Relaxed structures: RuSn

In RuSn, every Sn atom was replaced by Ge, Zr or Pb. Each began in the structure of RuSn, and the atoms and the lattice relaxed within its symmetry.

RuSn (Pm-3m), relaxed in LDA (GPAW):
{"group": "Pm-3m", "cell": {"a": 3.168}, "sites": [["Ru", "1a", 0, 0, 0], ["Sn", "1b", 0.5, 0.5, 0.5]]}

RuSn (Pm-3m), relaxed in r2SCAN-L (VASP):
{"group": "Pm-3m", "cell": {"a": 3.23}, "sites": [["Ru", "1a", 0, 0, 0], ["Sn", "1b", 0.5, 0.5, 0.5]]}

RuSn (Pm-3m), relaxed in sX-LDA (VASP):
{"group": "Pm-3m", "cell": {"a": 3.176}, "sites": [["Ru", "1a", 0, 0, 0], ["Sn", "1b", 0.5, 0.5, 0.5]]}

RuGe (Pm-3m), relaxed in r2SCAN-L (VASP):
{"group": "Pm-3m", "cell": {"a": 3.031}, "sites": [["Ge", "1b", 0.5, 0.5, 0.5], ["Ru", "1a", 0, 0, 0]]}

RuGe (Pm-3m), relaxed in r2SCAN+SOC (our DFT code):
{"group": "Pm-3m", "cell": {"a": 3.009}, "sites": [["Ge", "1b", 0.5, 0.5, 0.5], ["Ru", "1a", 0, 0, 0]]}

RuZr (Pm-3m), relaxed in r2SCAN-L (VASP):
{"group": "Pm-3m", "cell": {"a": 3.271}, "sites": [["Ru", "1a", 0, 0, 0], ["Zr", "1b", 0.5, 0.5, 0.5]]}

RuZr (Pm-3m), relaxed in r2SCAN+SOC (our DFT code):
{"group": "Pm-3m", "cell": {"a": 3.26}, "sites": [["Ru", "1a", 0, 0, 0], ["Zr", "1b", 0.5, 0.5, 0.5]]}

RuPb (Pm-3m), relaxed in r2SCAN (our DFT code):
{"group": "Pm-3m", "cell": {"a": 3.31}, "sites": [["Pb", "1b", 0.5, 0.5, 0.5], ["Ru", "1a", 0, 0, 0]]}

RuPb (Pm-3m), relaxed in PBEsol (Quantum ESPRESSO):
{"group": "Pm-3m", "cell": {"a": 3.296}, "sites": [["Pb", "1b", 0.5, 0.5, 0.5], ["Ru", "1a", 0, 0, 0]]}

RuPb (Pm-3m), relaxed in LDA (GPAW):
{"group": "Pm-3m", "cell": {"a": 3.26}, "sites": [["Pb", "1b", 0.5, 0.5, 0.5], ["Ru", "1a", 0, 0, 0]]}

RuPb (Pm-3m), relaxed in r2SCAN-L (VASP):
{"group": "Pm-3m", "cell": {"a": 3.336}, "sites": [["Pb", "1b", 0.5, 0.5, 0.5], ["Ru", "1a", 0, 0, 0]]}

RuPb (Pm-3m), relaxed in r2SCAN+SOC (our DFT code):
{"group": "Pm-3m", "cell": {"a": 3.307}, "sites": [["Pb", "1b", 0.5, 0.5, 0.5], ["Ru", "1a", 0, 0, 0]]}

RuPb (Pm-3m), relaxed in sX-LDA (VASP):
{"group": "Pm-3m", "cell": {"a": 3.271}, "sites": [["Pb", "1b", 0.5, 0.5, 0.5], ["Ru", "1a", 0, 0, 0]]}

RuPb (Pm-3m), relaxed in HSE06 (our DFT code):
{"group": "Pm-3m", "cell": {"a": 3.29}, "sites": [["Pb", "1b", 0.5, 0.5, 0.5], ["Ru", "1a", 0, 0, 0]]}

RuPb (Pm-3m), relaxed in WC (SIESTA):
{"group": "Pm-3m", "cell": {"a": 3.324}, "sites": [["Pb", "1b", 0.5, 0.5, 0.5], ["Ru", "1a", 0, 0, 0]]}

RuPb (Pm-3m), held on the lattice of RuSn, relaxed in r2SCAN (our DFT code):
{"group": "Pm-3m", "cell": {"a": 3.209}, "sites": [["Pb", "1b", 0.5, 0.5, 0.5], ["Ru", "1a", 0, 0, 0]]}

RuPb (Pm-3m), held on the lattice of RuSn, relaxed in PBEsol (Quantum ESPRESSO):
{"group": "Pm-3m", "cell": {"a": 3.201}, "sites": [["Pb", "1b", 0.5, 0.5, 0.5], ["Ru", "1a", 0, 0, 0]]}

RuPb (Pm-3m), held on the lattice of RuSn, relaxed in LDA (GPAW):
{"group": "Pm-3m", "cell": {"a": 3.169}, "sites": [["Pb", "1b", 0.5, 0.5, 0.5], ["Ru", "1a", 0, 0, 0]]}

RuPb (Pm-3m), held on the lattice of RuSn, relaxed in r2SCAN-L (VASP):
{"group": "Pm-3m", "cell": {"a": 3.23}, "sites": [["Pb", "1b", 0.5, 0.5, 0.5], ["Ru", "1a", 0, 0, 0]]}

RuPb (Pm-3m), held on the lattice of RuSn, relaxed in r2SCAN+SOC (our DFT code):
{"group": "Pm-3m", "cell": {"a": 3.208}, "sites": [["Pb", "1b", 0.5, 0.5, 0.5], ["Ru", "1a", 0, 0, 0]]}

RuPb (Pm-3m), held on the lattice of RuSn, relaxed in HSE06 (our DFT code):
{"group": "Pm-3m", "cell": {"a": 3.193}, "sites": [["Pb", "1b", 0.5, 0.5, 0.5], ["Ru", "1a", 0, 0, 0]]}

RuPb (Pm-3m), held on the lattice of RuSn, relaxed in WC (SIESTA):
{"group": "Pm-3m", "cell": {"a": 3.224}, "sites": [["Pb", "1b", 0.5, 0.5, 0.5], ["Ru", "1a", 0, 0, 0]]}
